Orthorhombic Ag2AlF5 from first principles

The starting structure is a calculated one from the Alexandria database (agm005865605).

Method
Our DFT code relaxed the cell in r2SCAN, with our DFT code's soft PAW datasets, plane waves to 500 eV, Gaussian smearing of 0.02 eV. That geometry also served for the hybrid HSE06 (VASP). A copy was also relaxed with PBEsol (our DFT code).

Computing times, on virtual CPUs of a shared AMD EPYC server
Method | k-points | One run
r2SCAN (our DFT code) | 7×7×7 | 46 s on 1 CPU
PBEsol (our DFT code) | 7×7×7 | 25 s on 1 CPU
r2SCAN+D3(BJ)-ATM (our DFT code) | 7×7×7 | 28 s on 1 CPU
CAM-B3LYP (our DFT code) | 4×4×4 | 62 s on 1 CPU
HSE06 (VASP) | 4×4×4 | not given
HSE06+BSE (VASP) | 7×7×7 | not given
One run is the wall time to compute the 8-atom cell from scratch, at fixed geometry with those k-points, plus any analysis of its bands, orbitals and charges, which differs between methods. The time of a method with +BSE in its name includes its semilocal bands and screening, but not the run whose gap it borrows.

Properties
Band gap (eV): r2SCAN gives 2.00, HSE06 gives 3.51, PBEsol gives 1.35
Formation energy (eV/atom): r2SCAN gives −2.546, PBEsol gives −2.229
Volume per atom (Å³): r2SCAN gives 12.91, PBEsol gives 12.83
Mean static permittivity: r2SCAN gives 6.8, PBEsol gives 7.8
Bulk modulus (GPa): PBEsol gives 73
Harmonic-mean electron mass (m_e): r2SCAN gives 0.569, PBEsol gives 0.543

In r2SCAN the gap is indirect; the valence edge is mainly Ag d and F p. CAM-B3LYP typically makes a semiconductor's gap 2.5 eV too wide. The hybrid CAM-B3LYP in our DFT code disagrees on the band gap, giving 6.78 eV. Excitons were added by the Bethe-Salpeter equation (HSE06+BSE, in VASP), on r2SCAN bands moved rigidly to the gap of HSE06. In tests, such excitons' binding energies lay 10 to 90% above those of published calculations. The ions are held still. In a polar crystal their screening weakens the real binding, at times severalfold if it is well under 1 eV. HSE06's gap is often 1 to 3 eV too narrow in a wide-gap crystal, and about 1 eV in a thin film, which puts the excitons too low by as much, and an index up to 15% too high. In HSE06+BSE, the lowest direct exciton's binding energy is 1.54 eV and the lowest bright exciton's energy is 2.83 eV. The binding energy counts from the smallest direct gap, and that exciton is dark or weak.

Stability
At 0 K, r2SCAN finds no imaginary vibration at the zone centre.

Structure
The crystal is orthorhombic (Immm). Its primitive cell in extended XYZ format, in Å:
8
Lattice="-3.6893 0 0 0 5.6383 0 1.8447 -2.8192 -4.9642" pbc="T T T"
F -1.845 0 0
F -1.845 -1.552 -3.693
F 0 4.371 -1.271
F -1.845 1.552 -3.693
F 0 1.267 -1.271
Al 0 0 0
Ag -1.845 2.819 -1.461
Ag 0 0 -3.503

Al has 6 F at 1.79 to 1.84 Å; Ag has 6 F at 2.42 to 2.57 Å.